Relaxed structures: SnSiO4

Biaxial strain was applied to SnSiO4 in the (001) plane. Positive strain is tensile. Indices refer to the conventional cell of the ordered crystal (Cmmm). On the tetragonal axes of the simpler crystal in which Si and Sn aren't told apart, (001) is of the type {001}. The atoms and the rest of the lattice relaxed, so that the only stress is the imposed one.

SnSiO4 (Cmmm), -2% biaxial strain in the (001) plane, relaxed in PBEsol (VASP):
{"group": "Cmmm", "cell": {"a": 6.149, "b": 6.306, "c": 3.0}, "sites": [["O", "4h", 0.2193, 0, 0.5], ["O", "4i", 0, 0.3222, 0], ["Si", "2c", 0, 0.5, 0.5], ["Sn", "2a", 0, 0, 0]]}

SnSiO4 (Cmmm), -1% biaxial strain in the (001) plane, relaxed in PBEsol (VASP):
{"group": "Cmmm", "cell": {"a": 6.212, "b": 6.371, "c": 2.977}, "sites": [["O", "4h", 0.2194, 0.5, 0.5], ["O", "4i", 0, 0.1775, 0], ["Si", "2d", 0, 0, 0.5], ["Sn", "2b", 0, 0.5, 0]]}

SnSiO4 (Cmmm), +1% biaxial strain in the (001) plane, relaxed in PBEsol (VASP):
{"group": "Cmmm", "cell": {"a": 6.337, "b": 6.499, "c": 2.938}, "sites": [["O", "4h", 0.2192, 0, 0.5], ["O", "4i", 0, 0.3237, 0], ["Si", "2c", 0, 0.5, 0.5], ["Sn", "2a", 0, 0, 0]]}

SnSiO4 (Cmmm), +2% biaxial strain in the (001) plane, relaxed in PBEsol (VASP):
{"group": "Cmmm", "cell": {"a": 6.4, "b": 6.564, "c": 2.92}, "sites": [["O", "4h", 0.2188, 0, 0.5], ["O", "4i", 0, 0.3245, 0], ["Si", "2c", 0, 0.5, 0.5], ["Sn", "2a", 0, 0, 0]]}

SnSiO4 (Cmmm), +2% biaxial strain in the (001) plane, other dimensions held, relaxed in PBEsol (VASP):
{"group": "Cmmm", "cell": {"a": 6.4, "b": 6.564, "c": 2.957}, "sites": [["O", "4h", 0.2184, 0, 0.5], ["O", "4i", 0, 0.3245, 0], ["Si", "2c", 0, 0.5, 0.5], ["Sn", "2a", 0, 0, 0]]}
